Relaxed structures: PdTeSe

Superlattices of PdTeSe and PtTeSe were built with (0001) interfaces. Each has n planes of Pd and then n of Pt, and n was varied. Each stands free: its atoms and lattice relaxed, so the two kinds of layer share one in-plane lattice. The two pure crystals are given unstrained, in the same structure.

PdPtTe2Se2 (P3m1), 1 + 1 superlattice, relaxed in PBEsol (VASP):
{"group": "P3m1", "cell": {"a": 3.909, "c": 9.798}, "sites": [["Pd", "1b", "1/3", "2/3", 0.5065], ["Pt", "1b", "1/3", "2/3", 0.0038], ["Se", "1c", "2/3", "1/3", 0.1307], ["Se", "1c", "2/3", "1/3", 0.6317], ["Te", "1a", 0, 0, 0.3651], ["Te", "1a", 0, 0, 0.8622]]}

PdPtTe2Se2 (P3m1), 2 + 2 superlattice, relaxed in PBEsol (VASP):
{"group": "P3m1", "cell": {"a": 3.909, "c": 19.622}, "sites": [["Pd", "1b", "1/3", "2/3", 0.5047], ["Pd", "1b", "1/3", "2/3", 0.7527], ["Pt", "1b", "1/3", "2/3", 0.0005], ["Pt", "1b", "1/3", "2/3", 0.2525], ["Se", "1c", "2/3", "1/3", 0.0631], ["Se", "1c", "2/3", "1/3", 0.3161], ["Se", "1c", "2/3", "1/3", 0.5681], ["Se", "1c", "2/3", "1/3", 0.8147], ["Te", "1a", 0, 0, 0.1825], ["Te", "1a", 0, 0, 0.4343], ["Te", "1a", 0, 0, 0.6812], ["Te", "1a", 0, 0, 0.9296]]}
